CdNiV3O10 (C2/m)

The starting structure is that of V4HgO10 (C2/m), with the V on one of its sites replaced by Ni, and Hg replaced by Cd.

Method
VASP relaxed the atoms and the lattice in PBE+U, with PBE PAW potentials (O, V_pv, Ni_pv, Cd), a 520 eV cutoff, Gaussian smearing of 0.05 eV, U = 3.25 eV on V d, U = 6.2 eV on Ni d and 6×2×6 k-points along the computed cell's own vectors. r2SCAN was run once at that geometry, with no U, from the same starting spins. The spins are collinear and spin–orbit coupling is left out, so no moment has an orbital part. An atom's moment is the part within a sphere round it, so the atoms' moments needn't add up to the cell's. In a test, such moments on V to Ni lay typically 0.2 to 0.4 μB from measured ordered moments. In a test, a search of spin orders like the one below ended with antiparallel spins for three in four known antiferromagnets, and with parallel ones for seven in eight ferromagnets.

Computing times, on virtual CPUs of a shared server
Method | k-points | Work | Runs | Total CPU time
PBE+U (VASP) | 6×2×6 | 1 cell of 30 atoms, relaxed | 14 | 64 h
r2SCAN (VASP) | 6×2×6 | 1 cell of 30 atoms, fixed geometry | 1 | 19 h
A total includes any relaxation, mostly from another method's geometry, and further runs for band edges, spin states, other properties or references, whose cells and meshes can differ.

A machine-learned potential finds that the relaxed structure, once disturbed, distorts and gains about 20 meV per atom or more. The atoms moved far, or the cell changed much in shape, as it relaxed. So its bonds may not be those of the starting structure. The PBE+U formation energy is against the pure elements, each relaxed by the same method but with no U on V or Ni. It includes the fitted corrections of Wang et al. (2021) that the Materials Project uses: −0.687 eV for each O, −1.700 eV for each V and −2.541 eV for each Ni. In a test on known compounds, such values lay typically 0.05 eV per atom from measured enthalpies, and over 0.18 in one case of ten. It doesn't show whether the crystal is stable against other compounds.

Structure
The crystal is monoclinic, C2/m (No. 12), with a = 20.662 Å, b = 3.615 Å, c = 10.711 Å, β = 99.5°. These and the sites are of the conventional cell, and the computed one has 30 atoms.

Element | Site | Position | Spin moment in PBE+U (μB) | Spin moment in r2SCAN (μB)
O | 4i | 0.1764, 0, 0.6103 | 0.00 | 0.00
O | 4i | 0.2165, 0, 0.3046 | 0.00 | 0.00
O | 4i | 0.3145, 0, 0.5749 | 0.00 | 0.00
O | 4i | 0.6399, 0, 0.1494 | −0.03 | 0.00
O | 4i | 0.5064, 0, 0.1092 | −0.35 | −0.14
O | 4i | 0.8979, 0, 0.0585 | −0.02 | 0.04
O | 4i | 0.3623, 0, 0.2139 | −0.01 | 0.02
O | 4i | 0.0813, 0, 0.3946 | −0.01 | 0.00
O | 4i | 0.7713, 0, 0.1499 | −0.01 | 0.00
O | 4i | 0.0520, 0, 0.6850 | −0.04 | −0.01
V | 4i | 0.1644, 0, 0.4512 | 0.00 | 0.00
V | 4i | 0.7137, 0, 0.2451 | 0.01 | 0.00
V | 4i | 0.1280, 0, 0.7922 | 0.04 | 0.00
Ni | 4i | 0.5722, 0, 0.0050 | 1.48 | 1.10
Cd | 4i | 0.5145, 0, 0.3173 | −0.02 | −0.01

Results
Net spin moment of the 30-atom cell: PBE+U gives 2.00 μB, r2SCAN gives 2.00 μB
Formation energy: PBE+U gives −1.905 eV/atom
Volume: PBE+U gives 13.15 Å³ per atom

In PBE+U the state given has antiparallel spins that don't cancel, and a gap at the computed k-points. Its spins started with sizes of 3 μB on V and 1 μB on Ni. The crystal was first relaxed from a start with parallel spins, and one other pattern of signs was then tried at that geometry. The first state is the one given. The other had antiparallel spins that cancel, and lay 37 meV per atom of Ni above it. An order that wasn't tried may lie lower. The relaxation kept the symmetry of the atoms and their starting spins. Any distortions of under 0.02 Å were then averaged out.